Relaxed structures: ScTiTaO6

In ScTiTaO6, every Ti atom was replaced by Zr or Hf. Each began in the structure of ScTiTaO6, and the atoms and the lattice relaxed within its symmetry.

ScTiTaO6 (P-31c), relaxed in r2SCAN (VASP):
{"group": "P-31c", "cell": {"a": 5.112, "c": 9.104}, "sites": [["O", "12i", 0.0033, 0.3491, 0.134], ["Sc", "2b", 0, 0, 0], ["Ta", "2d", "1/3", "2/3", 0.75], ["Ti", "2c", "1/3", "2/3", 0.25]]}

ScTiTaO6 (P-31c), relaxed in TPSS (VASP):
{"group": "P-31c", "cell": {"a": 5.131, "c": 9.157}, "sites": [["O", "12i", 0.0031, 0.348, 0.1338], ["Sc", "2b", 0, 0, 0], ["Ta", "2d", "1/3", "2/3", 0.75], ["Ti", "2c", "1/3", "2/3", 0.25]]}

ScZrTaO6 (P-31c), relaxed in PBEsol (VASP):
{"group": "P-31c", "cell": {"a": 5.281, "c": 8.988}, "sites": [["O", "12i", 0.0148, 0.3484, 0.6313], ["Sc", "2b", 0, 0, 0], ["Ta", "2d", "1/3", "2/3", 0.75], ["Zr", "2c", "1/3", "2/3", 0.25]]}

ScZrTaO6 (P-31c), relaxed in TPSS (VASP):
{"group": "P-31c", "cell": {"a": 5.318, "c": 9.073}, "sites": [["O", "12i", 0.0149, 0.3485, 0.6317], ["Sc", "2b", 0, 0, 0], ["Ta", "2d", "1/3", "2/3", 0.75], ["Zr", "2c", "1/3", "2/3", 0.25]]}

ScHfTaO6 (P-31c), relaxed in PBEsol (VASP):
{"group": "P-31c", "cell": {"a": 5.251, "c": 9.011}, "sites": [["Hf", "2c", "1/3", "2/3", 0.25], ["O", "12i", 0.0115, 0.3479, 0.6316], ["Sc", "2b", 0, 0, 0], ["Ta", "2d", "1/3", "2/3", 0.75]]}

ScHfTaO6 (P-31c), relaxed in TPSS (VASP):
{"group": "P-31c", "cell": {"a": 5.288, "c": 9.095}, "sites": [["Hf", "2c", "1/3", "2/3", 0.25], ["O", "12i", 0.0117, 0.348, 0.632], ["Sc", "2b", 0, 0, 0], ["Ta", "2d", "1/3", "2/3", 0.75]]}

ScZrTaO6 (P-31c), held on the lattice of ScTiTaO6, relaxed in r2SCAN (VASP):
{"group": "P-31c", "cell": {"a": 5.112, "c": 9.104}, "sites": [["O", "12i", 0.0144, 0.3472, 0.6297], ["Sc", "2b", 0, 0, 0], ["Ta", "2d", "1/3", "2/3", 0.75], ["Zr", "2c", "1/3", "2/3", 0.25]]}

ScZrTaO6 (P-31c), held on the lattice of ScTiTaO6, relaxed in PBEsol (VASP):
{"group": "P-31c", "cell": {"a": 5.092, "c": 9.068}, "sites": [["O", "12i", 0.0138, 0.3464, 0.629], ["Sc", "2b", 0, 0, 0], ["Ta", "2d", "1/3", "2/3", 0.75], ["Zr", "2c", "1/3", "2/3", 0.25]]}

ScZrTaO6 (P-31c), held on the lattice of ScTiTaO6, relaxed in TPSS (VASP):
{"group": "P-31c", "cell": {"a": 5.131, "c": 9.157}, "sites": [["O", "12i", 0.014, 0.3464, 0.6296], ["Sc", "2b", 0, 0, 0], ["Ta", "2d", "1/3", "2/3", 0.75], ["Zr", "2c", "1/3", "2/3", 0.25]]}
